Relaxed structures: Zr2AlN

In Zr2AlN, one N atom in 8 was replaced by C, O or P. All runs used one cell of 32 atoms, in which the atoms and the lattice relaxed.

C substituting for N in Zr2AlN (P63/mmc), 1 in 8, relaxed in PBE (Quantum ESPRESSO):
{"group": "P-3m1", "cell": {"a": 6.521, "c": 14.417}, "sites": [["Al", "2d", "1/3", "2/3", 0.249], ["Al", "6i", 0.1679, 0.3358, 0.7503], ["C", "1b", 0, 0, 0.5], ["N", "1a", 0, 0, 0], ["N", "3e", 0, 0.5, 0], ["N", "3f", 0, 0.5, 0.5], ["Zr", "2d", "1/3", "2/3", 0.5876], ["Zr", "2d", "1/3", "2/3", 0.9122], ["Zr", "6i", 0.1666, 0.3332, 0.0883], ["Zr", "6i", 0.1671, 0.3342, 0.4114]]}

O substituting for N in Zr2AlN (P63/mmc), 1 in 8, relaxed in PBE (Quantum ESPRESSO):
{"group": "P-3m1", "cell": {"a": 6.5, "c": 14.4}, "sites": [["Al", "2d", "1/3", "2/3", 0.25], ["Al", "6i", 0.1665, 0.333, 0.75], ["N", "1a", 0, 0, 0], ["N", "3e", 0, 0.5, 0], ["N", "3f", 0, 0.5, 0.5], ["O", "1b", 0, 0, 0.5], ["Zr", "2d", "1/3", "2/3", 0.5886], ["Zr", "2d", "1/3", "2/3", 0.9116], ["Zr", "6i", 0.1666, 0.3332, 0.0886], ["Zr", "6i", 0.1691, 0.3382, 0.4101]]}

P substituting for N in Zr2AlN (P63/mmc), 1 in 8, relaxed in PBE (Quantum ESPRESSO):
{"group": "P-3m1", "cell": {"a": 6.594, "c": 14.426}, "sites": [["Al", "2d", "1/3", "2/3", 0.2438], ["Al", "6i", 0.1731, 0.3462, 0.7521], ["N", "1a", 0, 0, 0], ["N", "3e", 0, 0.5, 0], ["N", "3f", 0, 0.5, 0.5], ["P", "1b", 0, 0, 0.5], ["Zr", "2d", "1/3", "2/3", 0.5868], ["Zr", "2d", "1/3", "2/3", 0.915], ["Zr", "6i", 0.1662, 0.3323, 0.0876], ["Zr", "6i", 0.1762, 0.3525, 0.4052]]}
